Crystal record: Tl2AuInCl6 (P-3m1)

Tl2AuInCl6 was derived from Tl2CuInCl6 (P-3m1; itself made from TlCoCl3 by substitution) by replacing Cu by Au.

How was it computed?
GPAW relaxed the cell in PBE, with GPAW's PBE PAW data sets, plane waves to 550 eV, Gaussian smearing of 0.02 eV. That geometry also served for the hybrid HSE06 (VASP). A copy was also relaxed with the machine-learned potential MACE-MPA-0.

Computing times, on virtual CPUs of a shared server
Method | k-points | One run
PBE (GPAW) | 4×4×4 | 3.3 min on 2 CPUs
HSE06 (VASP) | 2×2×2 | not given
MACE-MPA-0 | n/a | under 1 s on 1 CPU
One run is the wall time to compute the 10-atom cell from scratch, at fixed geometry with those k-points, plus any analysis of its bands, orbitals and charges, which differs between methods.

A machine-learned potential finds that this structure, once disturbed, distorts and gains at least 90 meV per atom. The HSE06 k-mesh misses a band edge, which was reached by a step of 0.08 eV along the PBE bands. Spin-orbit coupling is left out of the properties listed below, though the crystal holds Tl. In PBE, the conduction edge lies off the points of symmetry and was only roughly located, which at times puts the electron mass 10% or more off.

What does the calculation predict?
Method | Band gap (eV) | Formation energy (eV/atom) | Volume per atom (Å³) | Harmonic-mean electron mass (m_e)
PBE | 2.08 | −0.853 | 31.43 | 0.636
HSE06 | 3.46 | n/a | n/a | n/a
MACE-MPA-0 | n/a | −0.923 | 31.96 | n/a

In PBE the gap is nearly direct; the valence edge is mainly Au d and Cl p; the conduction edge is mainly Au s, Cl p and In s.

What is known of its stability?
At 0 K, MACE-MPA-0 finds it unstable, with imaginary vibration at the zone centre (down to 73i cm⁻¹).

Where are the atoms?
The crystal is trigonal (P-3m1). Its primitive cell in extended XYZ format, in Å:
10
Lattice="7.2851 0 0 -3.6426 6.3091 0 0 0 6.8382" pbc="T T T"
Cl 3.643 4.251 1.916
Cl 5.503 1.029 1.916
Cl 1.86 5.28 4.922
Cl 0 2.058 4.922
Cl 1.783 1.029 1.916
Cl -1.86 5.28 4.922
Au 0 0 0
In 0 0 3.419
Tl 0 4.206 2.512
Tl 3.643 2.103 4.327